NbVCu8 (Cmmm)

This crystal was modelled from NbAu4 (I4/mmm) by replacing 50% of the Nb by V in an ordered pattern, then replacing Au by Cu.

The geometry is from r2SCAN (500 eV cutoff) under symmetry constraints. Values from the hybrid HSE06, PBEsol and the machine-learned potential PET-OMat-S follow a separate relaxation.

Computing times, on virtual CPUs of a shared AMD EPYC server
Method | k-points | One run
r2SCAN | 8×7×7 | 95 s on 1 CPU
PBEsol | 8×7×7 | 69 s on 1 CPU
HSE06 | 8×7×7 | 51 s on 12 CPUs
PET-OMat-S | n/a | under 1 s on 1 CPU
PBEsol+DMFT (w2dynamics) | 10×10×10 | not given
One run is the wall time to compute the 10-atom cell from scratch, at fixed geometry with those k-points, plus any analysis of its bands, orbitals and charges, which differs between methods. DMFT's k-points and times are for primitive cells, which can have fewer atoms, and one run covers its bands and all the iterations of its loop.

HSE06 tends to make a metal's bands too wide and its moments too large, so a GGA is often nearer to measurement. The density of states is a broadened average over interpolated bands, and can be 20% or more from the value at the Fermi level itself.

Property | r2SCAN | HSE06 | PBEsol | PET-OMat-S
Formation energy (eV/atom) | 0.051 | 0.085 | 0.044 | 0.050
Volume per atom (Å³) | 12.29 | 12.67 | 12.11 | 12.67
Bulk modulus (GPa) | n/a | n/a | 172 | 147
Density of states at E_F (states/eV per atom) | 0.55 | 0.46 | 0.56 | n/a
Shear modulus (GPa) | n/a | n/a | 62 | 50
Debye temperature from elasticity (K) | n/a | n/a | 382 | 348
Highest phonon at Γ (cm⁻¹) | 292 | n/a | 291 | 284

It has no band gap in r2SCAN. It has none in HSE06 either. Dynamical mean-field theory (PBEsol+DMFT in w2dynamics; U = 3 eV and J = 0.48 eV on Nb d; U = 4.9 eV and J = 0.64 eV on V d) describes the paramagnet at 600 K. Such results depend on U and J. The paramagnet is a Fermi liquid. It has a mass enhancement of 1.2 and no large unscreened d moment.

At 0 K, r2SCAN finds no imaginary vibration at the zone centre. In r2SCAN it is unstable against its elements.

The crystal is orthorhombic (Cmmm). Its primitive cell in POSCAR format:
NbVCu8
1.0
-2.5555 2.5555 0
-2.5631 -2.5631 0
1.2816 1.2816 9.3814
V Nb Cu
1 1 8
Direct
0 0 0
0.5 0.5 0
0 0.2032 0.4065
0.5 0.7034 0.4068
0.5 0.2966 0.5932
0 0.7968 0.5935
0 0.3911 0.7823
0.5 0.8912 0.7824
0.5 0.1088 0.2176
0 0.6089 0.2177